Relaxed structures: Ge4STeSe2

Biaxial strain was applied to Ge4STeSe2 in the (001) plane. Positive strain is tensile. Indices refer to the conventional cell of the ordered crystal (Pm). The atoms and the rest of the lattice relaxed, so that the only stress is the imposed one.

Ge4STeSe2 (Pm), -0.5% biaxial strain in the (001) plane, relaxed in rVV10:
{"group": "Pm", "cell": {"a": 4.551, "b": 3.951, "c": 11.341, "beta": 90.75}, "sites": [["Ge", "1a", 0.081, 0, 0.8547], ["Ge", "1a", 0.3832, 0, 0.3812], ["Ge", "1b", 0.6605, 0.5, 0.6137], ["Ge", "1b", 0.8695, 0.5, 0.1342], ["S", "1a", 0.0057, 0, 0.6411], ["Se", "1a", 0.4888, 0, 0.1555], ["Se", "1b", 0.0018, 0.5, 0.3613], ["Te", "1b", 0.5096, 0.5, 0.8583]]}

Ge4STeSe2 (Pm), -1% biaxial strain in the (001) plane, relaxed in rVV10:
{"group": "Pm", "cell": {"a": 4.528, "b": 3.931, "c": 11.374, "beta": 90.75}, "sites": [["Ge", "1a", 0.0812, 0, 0.854], ["Ge", "1a", 0.3832, 0, 0.3808], ["Ge", "1b", 0.6604, 0.5, 0.6142], ["Ge", "1b", 0.8692, 0.5, 0.1344], ["S", "1a", 0.0087, 0, 0.6409], ["Se", "1a", 0.4857, 0, 0.1555], ["Se", "1b", 0.9989, 0.5, 0.3614], ["Te", "1b", 0.5126, 0.5, 0.8588]]}

Ge4STeSe2 (Pm), -1.5% biaxial strain in the (001) plane, relaxed in rVV10:
{"group": "Pm", "cell": {"a": 4.505, "b": 3.911, "c": 11.407, "beta": 90.76}, "sites": [["Ge", "1a", 0.0816, 0, 0.8533], ["Ge", "1a", 0.3832, 0, 0.3805], ["Ge", "1b", 0.6604, 0.5, 0.6146], ["Ge", "1b", 0.8689, 0.5, 0.1347], ["S", "1a", 0.0117, 0, 0.6406], ["Se", "1a", 0.4825, 0, 0.1554], ["Se", "1b", 0.9959, 0.5, 0.3615], ["Te", "1b", 0.5158, 0.5, 0.8594]]}

Ge4STeSe2 (Pm), -1.5% biaxial strain in the (001) plane, other dimensions held, relaxed in rVV10:
{"group": "Pm", "cell": {"a": 4.505, "b": 3.911, "c": 11.307, "beta": 90.78}, "sites": [["Ge", "1a", 0.079, 0, 0.8555], ["Ge", "1a", 0.3852, 0, 0.3817], ["Ge", "1b", 0.6592, 0.5, 0.6132], ["Ge", "1b", 0.8704, 0.5, 0.1326], ["S", "1a", 0.0094, 0, 0.6411], ["Se", "1a", 0.4852, 0, 0.155], ["Se", "1b", 0.9991, 0.5, 0.3613], ["Te", "1b", 0.5125, 0.5, 0.8595]]}
